Relaxed structures: WSi4C5

In WSi4C5, one Si atom in 16 (site 4 of 4) was replaced by P, Ga or Sn. All runs used one cell of 40 atoms, in which the atoms and the lattice relaxed.

WSi4C5 (R3m), relaxed in HSE06:
{"group": "R3m", "cell": {"a": 3.083, "c": 39.367}, "sites": [["C", "3a", 0, 0, 0.1365], ["C", "3a", 0, 0, 0.4058], ["C", "3a", 0, 0, 0.5974], ["C", "3a", 0, 0, 0.867], ["C", "3a", 0, 0, 0.9947], ["Si", "3a", 0, 0, 0.185], ["Si", "3a", 0, 0, 0.4542], ["Si", "3a", 0, 0, 0.6459], ["Si", "3a", 0, 0, 0.9154], ["W", "3a", 0, 0, 0.0482]]}

P substituting for Si (site 4 of 4) in WSi4C5 (R3m), 1 in 16, relaxed in r2SCAN:
{"group": "R3m", "cell": {"a": 6.146, "c": 39.606}, "sites": [["C", "3a", 0, 0, 0.006], ["C", "3a", 0, 0, 0.133], ["C", "3a", 0, 0, 0.4034], ["C", "3a", 0, 0, 0.5962], ["C", "3a", 0, 0, 0.8605], ["C", "9b", 0.014, 0.507, 0.5922], ["C", "9b", 0.1668, 0.3336, 0.7362], ["C", "9b", 0.1677, 0.3353, 0.3393], ["C", "9b", 0.1677, 0.3354, 0.1967], ["C", "9b", 0.1705, 0.341, 0.4664], ["P", "3a", 0, 0, 0.815], ["Si", "3a", 0, 0, 0.0846], ["Si", "3a", 0, 0, 0.3535], ["Si", "3a", 0, 0, 0.5481], ["Si", "9b", 0.0002, 0.5001, 0.5453], ["Si", "9b", 0.0034, 0.5017, 0.8159], ["Si", "9b", 0.1673, 0.3347, 0.6874], ["Si", "9b", 0.1673, 0.3347, 0.4175], ["W", "3a", 0, 0, 0.9519], ["W", "9b", 0.0243, 0.5122, 0.9524]]}

P substituting for Si (site 4 of 4) in WSi4C5 (R3m), 1 in 16, relaxed in PBEsol:
{"group": "R3m", "cell": {"a": 6.135, "c": 39.578}, "sites": [["C", "3a", 0, 0, 0.006], ["C", "3a", 0, 0, 0.1329], ["C", "3a", 0, 0, 0.4033], ["C", "3a", 0, 0, 0.5964], ["C", "3a", 0, 0, 0.8605], ["C", "9b", 0.0139, 0.5069, 0.5924], ["C", "9b", 0.1668, 0.3336, 0.7361], ["C", "9b", 0.1676, 0.3352, 0.339], ["C", "9b", 0.1678, 0.3355, 0.1967], ["C", "9b", 0.1707, 0.3415, 0.4663], ["P", "3a", 0, 0, 0.8149], ["Si", "3a", 0, 0, 0.0846], ["Si", "3a", 0, 0, 0.3535], ["Si", "3a", 0, 0, 0.548], ["Si", "9b", 0.0003, 0.5002, 0.5454], ["Si", "9b", 0.0032, 0.5016, 0.8159], ["Si", "9b", 0.1672, 0.3344, 0.6874], ["Si", "9b", 0.1674, 0.3347, 0.4175], ["W", "3a", 0, 0, 0.9524], ["W", "9b", 0.0222, 0.5111, 0.9525]]}

P substituting for Si (site 4 of 4) in WSi4C5 (R3m), 1 in 16, relaxed in HSE06:
{"group": "R3m", "cell": {"a": 6.134, "c": 39.5}, "sites": [["C", "3a", 0, 0, 0.0058], ["C", "3a", 0, 0, 0.133], ["C", "3a", 0, 0, 0.4034], ["C", "3a", 0, 0, 0.5967], ["C", "3a", 0, 0, 0.8603], ["C", "9b", 0.0124, 0.5062, 0.5923], ["C", "9b", 0.1668, 0.3336, 0.7362], ["C", "9b", 0.1676, 0.3353, 0.3393], ["C", "9b", 0.1679, 0.3357, 0.1967], ["C", "9b", 0.1707, 0.3414, 0.4664], ["P", "3a", 0, 0, 0.8149], ["Si", "3a", 0, 0, 0.0846], ["Si", "3a", 0, 0, 0.3535], ["Si", "3a", 0, 0, 0.5485], ["Si", "9b", 0.0005, 0.5002, 0.5452], ["Si", "9b", 0.0033, 0.5016, 0.8159], ["Si", "9b", 0.1674, 0.3348, 0.4174], ["Si", "9b", 0.1679, 0.3357, 0.6873], ["W", "3a", 0, 0, 0.9512], ["W", "9b", 0.0249, 0.5124, 0.9526]]}

Ga substituting for Si (site 4 of 4) in WSi4C5 (R3m), 1 in 16, relaxed in r2SCAN:
{"group": "R3m", "cell": {"a": 6.218, "c": 39.355}, "sites": [["C", "3a", 0, 0, 0.1305], ["C", "3a", 0, 0, 0.4089], ["C", "3a", 0, 0, 0.5983], ["C", "3a", 0, 0, 0.8673], ["C", "3a", 0, 0, 0.9959], ["C", "9b", 0.0004, 0.5002, 0.5977], ["C", "9b", 0.0005, 0.5002, 0.9951], ["C", "9b", 0.0151, 0.5075, 0.4038], ["C", "9b", 0.1677, 0.3354, 0.47], ["C", "9b", 0.1732, 0.3463, 0.2009], ["Ga", "3a", 0, 0, 0.1844], ["Si", "3a", 0, 0, 0.4562], ["Si", "3a", 0, 0, 0.646], ["Si", "3a", 0, 0, 0.9153], ["Si", "9b", 0.0021, 0.5011, 0.1858], ["Si", "9b", 0.0037, 0.5019, 0.4536], ["Si", "9b", 0.1674, 0.3348, 0.9792], ["Si", "9b", 0.1675, 0.335, 0.2484], ["W", "3a", 0, 0, 0.0486], ["W", "9b", 0.0179, 0.509, 0.0483]]}

Ga substituting for Si (site 4 of 4) in WSi4C5 (R3m), 1 in 16, relaxed in PBEsol:
{"group": "R3m", "cell": {"a": 6.208, "c": 39.325}, "sites": [["C", "3a", 0, 0, 0.1305], ["C", "3a", 0, 0, 0.4086], ["C", "3a", 0, 0, 0.5983], ["C", "3a", 0, 0, 0.8673], ["C", "3a", 0, 0, 0.9962], ["C", "9b", 0.0004, 0.5002, 0.5977], ["C", "9b", 0.0004, 0.5002, 0.9952], ["C", "9b", 0.0149, 0.5074, 0.4038], ["C", "9b", 0.1677, 0.3354, 0.47], ["C", "9b", 0.1729, 0.3458, 0.2009], ["Ga", "3a", 0, 0, 0.1841], ["Si", "3a", 0, 0, 0.4561], ["Si", "3a", 0, 0, 0.6461], ["Si", "3a", 0, 0, 0.9153], ["Si", "9b", 0.0019, 0.5009, 0.1858], ["Si", "9b", 0.0042, 0.5021, 0.4536], ["Si", "9b", 0.1672, 0.3344, 0.9793], ["Si", "9b", 0.1674, 0.3348, 0.2484], ["W", "3a", 0, 0, 0.0486], ["W", "9b", 0.0166, 0.5083, 0.0482]]}

Ga substituting for Si (site 4 of 4) in WSi4C5 (R3m), 1 in 16, relaxed in HSE06:
{"group": "R3m", "cell": {"a": 6.206, "c": 39.27}, "sites": [["C", "3a", 0, 0, 0.1299], ["C", "3a", 0, 0, 0.4094], ["C", "3a", 0, 0, 0.5984], ["C", "3a", 0, 0, 0.8674], ["C", "3a", 0, 0, 0.9962], ["C", "9b", 0.0005, 0.5002, 0.9952], ["C", "9b", 0.0006, 0.5003, 0.5977], ["C", "9b", 0.0168, 0.5084, 0.4033], ["C", "9b", 0.1679, 0.3359, 0.47], ["C", "9b", 0.1731, 0.3462, 0.2009], ["Ga", "3a", 0, 0, 0.1843], ["Si", "3a", 0, 0, 0.4566], ["Si", "3a", 0, 0, 0.646], ["Si", "3a", 0, 0, 0.9154], ["Si", "9b", 0.0018, 0.5009, 0.1859], ["Si", "9b", 0.0045, 0.5022, 0.4536], ["Si", "9b", 0.1675, 0.335, 0.2485], ["Si", "9b", 0.1679, 0.3357, 0.9792], ["W", "3a", 0, 0, 0.0484], ["W", "9b", 0.0204, 0.5102, 0.0483]]}

Sn substituting for Si (site 4 of 4) in WSi4C5 (R3m), 1 in 16, relaxed in r2SCAN:
{"group": "R3m", "cell": {"a": 6.225, "c": 39.714}, "sites": [["C", "3a", 0, 0, 0.005], ["C", "3a", 0, 0, 0.1324], ["C", "3a", 0, 0, 0.401], ["C", "3a", 0, 0, 0.5908], ["C", "3a", 0, 0, 0.8709], ["C", "9b", 0.0019, 0.501, 0.863], ["C", "9b", 0.0251, 0.5126, 0.1311], ["C", "9b", 0.1669, 0.3338, 0.7356], ["C", "9b", 0.167, 0.3339, 0.3387], ["C", "9b", 0.1749, 0.3499, 0.9294], ["Si", "3a", 0, 0, 0.0843], ["Si", "3a", 0, 0, 0.3535], ["Si", "3a", 0, 0, 0.5441], ["Si", "9b", 0.0015, 0.5007, 0.3538], ["Si", "9b", 0.0033, 0.5017, 0.0837], ["Si", "9b", 0.1671, 0.3341, 0.1478], ["Si", "9b", 0.1704, 0.3407, 0.8811], ["Sn", "3a", 0, 0, 0.8167], ["W", "3a", 0, 0, 0.9525], ["W", "9b", 0.1768, 0.3537, 0.2854]]}

Sn substituting for Si (site 4 of 4) in WSi4C5 (R3m), 1 in 16, relaxed in PBEsol:
{"group": "R3m", "cell": {"a": 6.214, "c": 39.683}, "sites": [["C", "3a", 0, 0, 0.0047], ["C", "3a", 0, 0, 0.1324], ["C", "3a", 0, 0, 0.4009], ["C", "3a", 0, 0, 0.5913], ["C", "3a", 0, 0, 0.871], ["C", "9b", 0.0018, 0.5009, 0.863], ["C", "9b", 0.025, 0.5125, 0.131], ["C", "9b", 0.1669, 0.3339, 0.7355], ["C", "9b", 0.167, 0.3341, 0.3385], ["C", "9b", 0.1745, 0.3491, 0.9294], ["Si", "3a", 0, 0, 0.0843], ["Si", "3a", 0, 0, 0.3533], ["Si", "3a", 0, 0, 0.5443], ["Si", "9b", 0.0011, 0.5006, 0.3538], ["Si", "9b", 0.0032, 0.5016, 0.0836], ["Si", "9b", 0.1669, 0.3338, 0.1478], ["Si", "9b", 0.1706, 0.3412, 0.8811], ["Sn", "3a", 0, 0, 0.8168], ["W", "3a", 0, 0, 0.9526], ["W", "9b", 0.1758, 0.3516, 0.2856]]}

Sn substituting for Si (site 4 of 4) in WSi4C5 (R3m), 1 in 16, relaxed in HSE06:
{"group": "R3m", "cell": {"a": 6.21, "c": 39.633}, "sites": [["C", "3a", 0, 0, 0.0048], ["C", "3a", 0, 0, 0.1323], ["C", "3a", 0, 0, 0.4011], ["C", "3a", 0, 0, 0.5906], ["C", "3a", 0, 0, 0.8711], ["C", "9b", 0.0022, 0.5011, 0.863], ["C", "9b", 0.0244, 0.5122, 0.1312], ["C", "9b", 0.1669, 0.3337, 0.3386], ["C", "9b", 0.1669, 0.3339, 0.7356], ["C", "9b", 0.1769, 0.3537, 0.9295], ["Si", "3a", 0, 0, 0.0843], ["Si", "3a", 0, 0, 0.3536], ["Si", "3a", 0, 0, 0.5439], ["Si", "9b", 0.0021, 0.501, 0.3538], ["Si", "9b", 0.0032, 0.5016, 0.0836], ["Si", "9b", 0.1669, 0.3338, 0.1477], ["Si", "9b", 0.1707, 0.3413, 0.8811], ["Sn", "3a", 0, 0, 0.8168], ["W", "3a", 0, 0, 0.9528], ["W", "9b", 0.1776, 0.3553, 0.2854]]}
